Relaxed structures: NbW2MoS8

One point defect at a time was put into NbW2MoS8: S vacancy (site 7 of 8); Mo-on-W antisite (site 1 of 2). The perfect cell has 36 atoms. Its lattice was held, and the atoms relaxed.

A neutral S vacancy (site 7 of 8) in NbW2MoS8 (P3m1), 36-atom cell, relaxed in PBE+D3(BJ) (GPAW):
{"group": "P31m", "cell": {"a": 5.52, "c": 24.036}, "sites": [["Mo", "3c", 0, 0.3333, 0.6255], ["Nb", "1a", 0, 0, 0.875], ["Nb", "2b", "1/3", "2/3", 0.8748], ["S", "1a", 0, 0, 0.1884], ["S", "1a", 0, 0, 0.5609], ["S", "1a", 0, 0, 0.6901], ["S", "2b", "1/3", "2/3", 0.0596], ["S", "2b", "1/3", "2/3", 0.189], ["S", "2b", "1/3", "2/3", 0.5609], ["S", "2b", "1/3", "2/3", 0.6901], ["S", "3c", 0, 0.3331, 0.3103], ["S", "3c", 0, 0.3333, 0.8083], ["S", "3c", 0, 0.3334, 0.9417], ["S", "3c", 0, 0.3334, 0.4403], ["W", "1a", 0, 0, 0.3753], ["W", "2b", "1/3", "2/3", 0.3753], ["W", "3c", 0, 0.3295, 0.1243]]}

A neutral Mo-on-W antisite (site 1 of 2) in NbW2MoS8 (P3m1), 36-atom cell, relaxed in PBE+D3(BJ) (GPAW):
{"group": "P31m", "cell": {"a": 5.52, "c": 24.036}, "sites": [["Mo", "1a", 0, 0, 0.3753], ["Mo", "3c", 0, 0.3333, 0.6253], ["Nb", "1a", 0, 0, 0.8746], ["Nb", "2b", "1/3", "2/3", 0.8746], ["S", "1a", 0, 0, 0.0597], ["S", "1a", 0, 0, 0.1897], ["S", "1a", 0, 0, 0.5608], ["S", "1a", 0, 0, 0.6899], ["S", "2b", "1/3", "2/3", 0.0597], ["S", "2b", "1/3", "2/3", 0.1897], ["S", "2b", "1/3", "2/3", 0.5608], ["S", "2b", "1/3", "2/3", 0.6899], ["S", "3c", 0, "1/3", 0.9414], ["S", "3c", 0, 0.3333, 0.8079], ["S", "3c", 0, 0.3338, 0.4402], ["S", "3c", 0, 0.3339, 0.3105], ["W", "2b", "1/3", "2/3", 0.3753], ["W", "3c", 0, 0.3333, 0.1247]]}
